Relaxed structures: BiS2

In BiS2, every S atom was replaced by Se or Te. Each began in the structure of BiS2, and the atoms and the lattice relaxed within its symmetry.

BiTe2 (C2/m), relaxed in PBE+D3(BJ) (GPAW):
{"group": "C2/m", "cell": {"a": 18.237, "b": 4.366, "c": 12.698, "beta": 128.86}, "sites": [["Bi", "4i", 0.1087, 0.5, 0.8839], ["Bi", "4i", 0.202, 0.5, 0.5972], ["Te", "4i", 0.0381, 0, 0.4326], ["Te", "4i", 0.0913, 0, 0.0438], ["Te", "4i", 0.1491, 0.5, 0.3242], ["Te", "4i", 0.2094, 0, 0.8359]]}

BiSe2 (C2/m), held on the lattice of BiS2, relaxed in r2SCAN+D3(BJ) (VASP):
{"group": "C2/m", "cell": {"a": 15.817, "b": 4.018, "c": 11.41, "beta": 127.49}, "sites": [["Bi", "4i", 0.0975, 0.5, 0.8681], ["Bi", "4i", 0.2035, 0.5, 0.6118], ["Se", "4i", 0.0367, 0, 0.4362], ["Se", "4i", 0.0862, 0, 0.0376], ["Se", "4i", 0.15, 0.5, 0.3309], ["Se", "4i", 0.2161, 0, 0.8441]]}

BiSe2 (C2/m), held on the lattice of BiS2, relaxed in PBE+D3(BJ) (GPAW):
{"group": "C2/m", "cell": {"a": 15.795, "b": 3.994, "c": 11.189, "beta": 128.01}, "sites": [["Bi", "4i", 0.0921, 0.5, 0.8553], ["Bi", "4i", 0.2066, 0.5, 0.6195], ["Se", "4i", 0.0375, 0, 0.4347], ["Se", "4i", 0.0859, 0, 0.0335], ["Se", "4i", 0.1476, 0.5, 0.3262], ["Se", "4i", 0.2183, 0, 0.8442]]}
